Relaxed structures: InAl4Sb5

Hydrostatic pressure was applied to InAl4Sb5. The atoms and the lattice relaxed at each pressure.

InAl4Sb5 (R3m), relaxed in r2SCAN+rVV10 (VASP):
{"group": "R3m", "cell": {"a": 4.413, "c": 53.975}, "sites": [["Al", "3a", 0, 0, 0.0017], ["Al", "3a", 0, 0, 0.1981], ["Al", "3a", 0, 0, 0.4006], ["Al", "3a", 0, 0, 0.7993], ["In", "3a", 0, 0, 0.6004], ["Sb", "3a", 0, 0, 0.0512], ["Sb", "3a", 0, 0, 0.2473], ["Sb", "3a", 0, 0, 0.45], ["Sb", "3a", 0, 0, 0.6526], ["Sb", "3a", 0, 0, 0.8488]]}

InAl4Sb5 (started in R3m), at 1 GPa, relaxed in r2SCAN (VASP):
{"group": "Cm", "cell": {"a": 7.619, "b": 4.4, "c": 18.117, "beta": 98.05}, "sites": [["Al", "2a", 0.0994, 0.5, 0.7983], ["Al", "2a", 0.2008, 0, 0.602], ["Al", "2a", 0.3018, 0.5, 0.4059], ["Al", "2a", 0.4983, 0.5, 0.9948], ["In", "2a", 0.3996, 0, 0.1987], ["Sb", "2a", 0.0501, 0.5, 0.6499], ["Sb", "2a", 0.151, 0, 0.4536], ["Sb", "2a", 0.2529, 0.5, 0.2584], ["Sb", "2a", 0.3474, 0, 0.0421], ["Sb", "2a", 0.4487, 0.5, 0.8463]]}

InAl4Sb5 (started in R3m), at 1 GPa, relaxed in PBEsol (VASP):
{"group": "Cm", "cell": {"a": 7.597, "b": 4.389, "c": 18.039, "beta": 98.06}, "sites": [["Al", "2a", 0.0017, 0, 0.0049], ["Al", "2a", 0.1984, 0, 0.5942], ["Al", "2a", 0.2993, 0.5, 0.398], ["Al", "2a", 0.4007, 0, 0.2015], ["In", "2a", 0.1, 0.5, 0.8013], ["Sb", "2a", 0.0514, 0, 0.1536], ["Sb", "2a", 0.1525, 0.5, 0.9577], ["Sb", "2a", 0.2469, 0, 0.742], ["Sb", "2a", 0.3492, 0.5, 0.5466], ["Sb", "2a", 0.45, 0, 0.3501]]}

InAl4Sb5 (started in R3m), at 1 GPa, relaxed in r2SCAN+rVV10 (VASP):
{"group": "Cm", "cell": {"a": 7.598, "b": 4.389, "c": 18.066, "beta": 98.05}, "sites": [["Al", "2a", 0.0016, 0, 0.0051], ["Al", "2a", 0.1982, 0, 0.5942], ["Al", "2a", 0.2994, 0.5, 0.398], ["Al", "2a", 0.4006, 0, 0.2016], ["In", "2a", 0.1003, 0.5, 0.8014], ["Sb", "2a", 0.0513, 0, 0.1537], ["Sb", "2a", 0.1525, 0.5, 0.9578], ["Sb", "2a", 0.247, 0, 0.7417], ["Sb", "2a", 0.349, 0.5, 0.5465], ["Sb", "2a", 0.4501, 0, 0.3501]]}

InAl4Sb5 (started in R3m), at 2 GPa, relaxed in r2SCAN (VASP):
{"group": "Cm", "cell": {"a": 7.576, "b": 4.376, "c": 18.017, "beta": 98.05}, "sites": [["Al", "2a", 0.0994, 0.5, 0.7983], ["Al", "2a", 0.2008, 0, 0.6021], ["Al", "2a", 0.3018, 0.5, 0.406], ["Al", "2a", 0.4983, 0.5, 0.9948], ["In", "2a", 0.3996, 0, 0.1985], ["Sb", "2a", 0.0501, 0.5, 0.6499], ["Sb", "2a", 0.151, 0, 0.4536], ["Sb", "2a", 0.2529, 0.5, 0.2585], ["Sb", "2a", 0.3474, 0, 0.042], ["Sb", "2a", 0.4487, 0.5, 0.8463]]}

InAl4Sb5 (started in R3m), at 2 GPa, relaxed in PBEsol (VASP):
{"group": "Cm", "cell": {"a": 7.554, "b": 4.364, "c": 17.936, "beta": 98.05}, "sites": [["Al", "2a", 0.0017, 0, 0.0049], ["Al", "2a", 0.1984, 0, 0.5941], ["Al", "2a", 0.2993, 0.5, 0.3979], ["Al", "2a", 0.4007, 0, 0.2015], ["In", "2a", 0.1, 0.5, 0.8015], ["Sb", "2a", 0.0514, 0, 0.1537], ["Sb", "2a", 0.1526, 0.5, 0.9578], ["Sb", "2a", 0.2468, 0, 0.7419], ["Sb", "2a", 0.3492, 0.5, 0.5466], ["Sb", "2a", 0.45, 0, 0.3502]]}

InAl4Sb5 (started in R3m), at 2 GPa, relaxed in r2SCAN+rVV10 (VASP):
{"group": "Cm", "cell": {"a": 7.557, "b": 4.365, "c": 17.968, "beta": 98.04}, "sites": [["Al", "2a", 0.0994, 0.5, 0.7984], ["Al", "2a", 0.2006, 0, 0.6021], ["Al", "2a", 0.3018, 0.5, 0.4059], ["Al", "2a", 0.4984, 0.5, 0.9949], ["In", "2a", 0.3997, 0, 0.1984], ["Sb", "2a", 0.0499, 0.5, 0.6499], ["Sb", "2a", 0.151, 0, 0.4536], ["Sb", "2a", 0.2531, 0.5, 0.2584], ["Sb", "2a", 0.3475, 0, 0.0421], ["Sb", "2a", 0.4487, 0.5, 0.8463]]}

InAl4Sb5 (started in R3m), at 3 GPa, relaxed in r2SCAN (VASP):
{"group": "Cm", "cell": {"a": 7.537, "b": 4.353, "c": 17.923, "beta": 98.04}, "sites": [["Al", "2a", 0.0017, 0, 0.0052], ["Al", "2a", 0.1982, 0, 0.5939], ["Al", "2a", 0.2992, 0.5, 0.3979], ["Al", "2a", 0.4005, 0, 0.2017], ["In", "2a", 0.1004, 0.5, 0.8016], ["Sb", "2a", 0.0512, 0, 0.1538], ["Sb", "2a", 0.1526, 0.5, 0.958], ["Sb", "2a", 0.247, 0, 0.7414], ["Sb", "2a", 0.3491, 0.5, 0.5464], ["Sb", "2a", 0.4499, 0, 0.3501]]}

InAl4Sb5 (started in R3m), at 3 GPa, relaxed in PBEsol (VASP):
{"group": "Cm", "cell": {"a": 7.514, "b": 4.341, "c": 17.839, "beta": 98.05}, "sites": [["Al", "2a", 0.0018, 0, 0.0049], ["Al", "2a", 0.1984, 0, 0.594], ["Al", "2a", 0.2993, 0.5, 0.3978], ["Al", "2a", 0.4007, 0, 0.2015], ["In", "2a", 0.0999, 0.5, 0.8016], ["Sb", "2a", 0.0515, 0, 0.1537], ["Sb", "2a", 0.1527, 0.5, 0.9579], ["Sb", "2a", 0.2466, 0, 0.7418], ["Sb", "2a", 0.3492, 0.5, 0.5466], ["Sb", "2a", 0.45, 0, 0.3502]]}

InAl4Sb5 (started in R3m), at 3 GPa, relaxed in r2SCAN+rVV10 (VASP):
{"group": "Cm", "cell": {"a": 7.519, "b": 4.343, "c": 17.878, "beta": 98.04}, "sites": [["Al", "2a", 0.0994, 0.5, 0.7984], ["Al", "2a", 0.2005, 0, 0.6022], ["Al", "2a", 0.3016, 0.5, 0.406], ["Al", "2a", 0.4984, 0.5, 0.9949], ["In", "2a", 0.4, 0, 0.1983], ["Sb", "2a", 0.0498, 0.5, 0.6499], ["Sb", "2a", 0.1507, 0, 0.4536], ["Sb", "2a", 0.2534, 0.5, 0.2585], ["Sb", "2a", 0.3474, 0, 0.042], ["Sb", "2a", 0.4487, 0.5, 0.8463]]}
